Relaxed structures: MgZnSi2N4

The amount of C in MgZnSi2N4 was varied, by putting it in place of one N atom (site 4 of 4) in cells of 32 and 16 atoms. In each cell the atoms and the lattice relaxed.

C substituting for N (site 4 of 4) in MgZnSi2N4 (P21), 6.25% C, spin-polarized, relaxed in PBE (VASP):
32
Lattice="-0.0293 -5.2987 -5.1034 0.0125 5.2924 -5.0969 6.4161 0.0301 5.1109" pbc="T T T"
Mg 2.429 -0.427 -7.663
C 0.559 0.342 -6.846
Si 2.38 -2.258 -5.102
Mg 3.988 0.473 -5.067
Si 2.4 3.043 -5.097
Si 0.796 0.373 -5.035
N 0.956 -3.215 -4.648
N 2.218 -0.576 -4.612
N 0.996 2.081 -4.575
N 3.804 -2.914 -4.308
N 5.767 -0.292 -4.341
N 3.837 2.419 -4.305
Zn 0.822 -3.115 -2.576
Si 3.989 -3.031 -2.553
Si 5.565 -0.386 -2.593
Si 4.024 2.287 -2.555
Mg 2.381 -0.444 -2.497
Zn 0.797 2.215 -2.515
N 4.167 -4.713 -2.078
N 5.394 -2.07 -2.075
N 4.168 0.59 -2.114
N 5.445 3.23 -2.052
N 2.578 -2.367 -1.751
N 0.602 0.299 -1.752
N 2.597 2.942 -1.755
Zn 5.612 -2.156 0.004
Si 0.786 0.378 -0.005
Mg 4.036 0.46 0.015
Zn 5.634 3.097 0.013
N 2.218 -0.552 0.437
N 5.798 -0.274 0.844
Si 5.615 -0.355 2.582

C substituting for N (site 4 of 4) in MgZnSi2N4 (P21), 12.5% C, spin-polarized, relaxed in PBE (VASP):
16
Lattice="-0.0171 -0.0066 -5.1416 -0.0443 -5.3013 -0.007 -6.4175 -0.0551 -0.0215" pbc="T T T"
Mg -2.454 -4.879 -5.154
Si -5.685 -4.979 -5.105
N -5.47 -3.26 -4.667
N -4.205 -0.616 -4.684
N -2.622 -2.946 -4.358
N -0.651 -0.329 -4.341
Zn -5.605 -3.162 -2.596
Si -2.434 -3.065 -2.6
Mg -3.989 -0.472 -2.586
Si -0.845 -0.428 -2.601
N -2.285 -4.753 -2.132
N -1.019 -2.122 -2.101
C -5.9 -5.005 -1.778
N -3.84 -2.386 -1.781
Si -4.035 -2.298 -0.02
Zn -0.808 -2.208 -0.018
